Crystal record: Sr5Co14C10 (Fmmm)

The starting structure is that of Sr5Rh14B10 (Fmmm), with Rh replaced by Co, and B replaced by C.

VASP relaxed the atoms and the lattice in PBE, with PBE PAW potentials (C, Co, Sr_sv), a 520 eV cutoff, Gaussian smearing of 0.1 eV and 6×6×6 k-points along the computed cell's own vectors. The spins are collinear and spin–orbit coupling is left out, so no moment has an orbital part. An atom's moment is the part within a sphere round it, so the atoms' moments needn't add up to the cell's. In a test, a search of spin orders like the one below ended with antiparallel spins for three in four known antiferromagnets, and with parallel ones for seven in eight ferromagnets.

Computing times, on virtual CPUs of a shared Intel Xeon server
Method | k-points | Work | Runs | Total CPU time
PBE (VASP) | 6×6×6 | 1 cell of 29 atoms, relaxed | 13 | 53 h
A total includes any relaxation, mostly from another method's geometry, and further runs for band edges, spin states, other properties or references, whose cells and meshes can differ.

The PBE formation energy is against the pure elements, each relaxed by the same method, and has no fitted corrections. In a test on known compounds, such values lay typically 0.05 eV per atom from measured enthalpies, and over 0.18 in one case of ten.

The crystal is orthorhombic (Fmmm). Its 29-atom cell in fractional coordinates:
a, b, c = 5.063, 5.211, 14.047 Å; α, β, γ = 84.98°, 100.38°, 119.07°
C 0.9681 0.3396 0.5966
C 0.0319 0.6604 0.4034
C 0.3715 0.3396 0.4034
C 0.6285 0.6604 0.5966
C 0.0592 0.3219 0.7964
C 0.9408 0.6781 0.2036
C 0.2628 0.3219 0.2036
C 0.7372 0.6781 0.7964
C 0.1698 0.3396 0
C 0.8302 0.6604 0
Co 0.25 0.5 0.5
Co 0.75 0.5 0.5
Co 0.3483 0.5 0.6967
Co 0.1517 0.5 0.3033
Co 0.6517 0.5 0.3033
Co 0.8483 0.5 0.6967
Co 0.4463 0.5 0.8925
Co 0.0537 0.5 0.1075
Co 0.5537 0.5 0.1075
Co 0.9463 0.5 0.8925
Co 0.1597 0 0.3193
Co 0.8403 0 0.6807
Co 0.048 0 0.0961
Co 0.952 0 0.9039
Sr 0.2877 0 0.5753
Sr 0.7123 0 0.4247
Sr 0.3954 0 0.7908
Sr 0.6046 0 0.2092
Sr 0.5 0 0

Spin moments in μB, in the same order of atoms:
PBE: 0.00 0.00 0.00 0.00 0.00 0.00 0.00 0.00 0.00 0.00 0.00 0.00 0.00 0.00 0.00 0.00 0.00 0.00 0.00 0.00 0.00 0.00 0.00 0.00 0.00 0.00 0.00 0.00 0.00

Property | Method and value
Net spin moment of the 29-atom cell | PBE gives 0.00 μB
Formation energy | PBE gives 0.209 eV/atom
Volume | PBE gives 10.99 Å³ per atom

In PBE the state given has no atom with a moment of 0.1 μB or more, and no gap or one of under 0.1 eV. Its spins started with sizes of 2.5 μB on Co. The crystal was first relaxed from a start with parallel spins, and two other patterns of signs were then tried at that geometry. The first state is the one given. The nearest other had no atom with a moment of 0.1 μB or more, with a net moment of 0.00 μB for this cell, and lay within 1 meV per atom of Co of it, above or below. So small a difference leaves the true order open. The relaxation kept the symmetry of the atoms and their starting spins. Any distortions of under 0.02 Å were then averaged out.

As the formation energy is positive, the crystal is unstable against its elements in this method.